Mg2GeCuO4 (R3m)

Mg2GeCuO4 was built from Mg2CdZnO4 (R3m; itself made from ZnO by substitution) by replacing Cd by Ge, then replacing Zn by Cu.

How was it computed?
Our DFT code relaxed the cell in PBE, with our DFT code's soft PAW datasets, plane waves to 420 eV, Gaussian smearing of 0.1 eV. A copy was also relaxed with the machine-learned potential SevenNet-l3i5.

Computing times, on virtual CPUs of a shared Intel Xeon (Granite Rapids) server
Method | k-points | One run
PBE (our DFT code) | 13×13×13 | 2.2 min on 2 CPUs
SevenNet-l3i5 | n/a | under 1 s on 1 CPU
One run is the wall time to compute the 8-atom cell from scratch, at fixed geometry with those k-points, plus any analysis of its bands, orbitals and charges, which differs between methods.

A machine-learned potential finds that this structure, once disturbed, distorts and gains at least 126 meV per atom. The density of states is a broadened average over interpolated bands, and can be 20% or more from the value at the Fermi level itself.

Where are the atoms?
The crystal is trigonal (R3m). Its primitive cell in extended XYZ format, in Å:
8
Lattice="-3.0962 0 0 1.5481 -2.6814 0 1.5481 0.8938 10.1747" pbc="T T T"
O 1.548 -0.894 8.766
O 0 -1.788 6.37
O 0 0 3.985
O -1.548 -0.894 1.281
Mg 0 0 7.67
Mg 1.548 -0.894 5.228
Cu 0 -1.788 9.991
Ge 0 -1.788 2.496

What does the calculation predict?
Property | Method and value
Formation energy (eV/atom) | PBE gives −1.540
Volume per atom (Å³) | PBE gives 10.56, SevenNet-l3i5 gives 10.54
Density of states at E_F (states/eV per atom) | PBE gives 0.43

It has no band gap in PBE, and the states at the Fermi level are mainly O p and Cu d. Local-orbital PBE in the program CP2K has no result, as it failed a test of convergence.

What is known of its stability?
At 0 K, SevenNet-l3i5 finds it unstable, with imaginary vibration at the zone centre (down to 75i cm⁻¹).